Relaxed structures: FePt2Ni

One point defect at a time was put into FePt2Ni: Ni vacancy; Fe-on-Pt antisite. The perfect cell has 32 atoms. Its lattice was held, and the atoms relaxed.

A neutral Ni vacancy in FePt2Ni (P4/mmm), 32-atom cell, spin-polarized, relaxed in r2SCAN (VASP):
{"group": "I4/mmm", "cell": {"a": 7.719, "c": 14.54}, "sites": [["Fe", "8f", 0.25, 0.25, 0.25], ["Fe", "8h", 0.2466, 0.2466, 0], ["Ni", "2b", 0, 0, 0.5], ["Ni", "4c", 0, 0.5, 0], ["Ni", "4d", 0, 0.5, 0.25], ["Ni", "4e", 0, 0, 0.2495], ["Pt", "16n", 0, 0.2489, 0.125], ["Pt", "16n", 0, 0.25, 0.3756]]}

A neutral Ni vacancy in FePt2Ni (P4/mmm), 32-atom cell, spin-polarized, relaxed in PBEsol (Quantum ESPRESSO):
{"group": "I4/mmm", "cell": {"a": 7.619, "c": 14.527}, "sites": [["Fe", "8f", 0.25, 0.25, 0.25], ["Fe", "8h", 0.2478, 0.2478, 0.5], ["Ni", "2a", 0, 0, 0], ["Ni", "4c", 0, 0.5, 0], ["Ni", "4d", 0, 0.5, 0.25], ["Ni", "4e", 0, 0, 0.2508], ["Pt", "16n", 0, 0.2487, 0.3757], ["Pt", "16n", 0, 0.2502, 0.1247]]}

A neutral Fe-on-Pt antisite in FePt2Ni (P4/mmm), 32-atom cell, spin-polarized, relaxed in r2SCAN (VASP):
{"group": "Immm", "cell": {"a": 7.719, "b": 7.719, "c": 14.54}, "sites": [["Fe", "2d", 0, 0.5, 0], ["Fe", "8l", 0, 0.2496, 0.3751], ["Fe", "8l", 0, 0.2535, 0.1241], ["Ni", "8m", 0.2465, 0.5, 0.1243], ["Ni", "8m", 0.249, 0.5, 0.3754], ["Pt", "2a", 0, 0, 0], ["Pt", "2b", 0, 0.5, 0.5], ["Pt", "2c", 0, 0, 0.5], ["Pt", "4i", 0, 0, 0.2487], ["Pt", "4j", 0, 0.5, 0.2497], ["Pt", "8k", 0.25, 0.25, 0.25], ["Pt", "8n", 0.245, 0.2536, 0]]}

A neutral Fe-on-Pt antisite in FePt2Ni (P4/mmm), 32-atom cell, spin-polarized, relaxed in PBEsol (Quantum ESPRESSO):
{"group": "Immm", "cell": {"a": 7.619, "b": 7.619, "c": 14.527}, "sites": [["Fe", "2d", 0, 0.5, 0], ["Fe", "8l", 0, 0.2491, 0.3752], ["Fe", "8l", 0, 0.2561, 0.1234], ["Ni", "8m", 0.2463, 0.5, 0.1245], ["Ni", "8m", 0.2491, 0.5, 0.3757], ["Pt", "2a", 0, 0, 0], ["Pt", "2b", 0, 0.5, 0.5], ["Pt", "2c", 0, 0, 0.5], ["Pt", "4i", 0, 0, 0.2489], ["Pt", "4j", 0, 0.5, 0.2507], ["Pt", "8k", 0.25, 0.25, 0.25], ["Pt", "8n", 0.2452, 0.2539, 0]]}
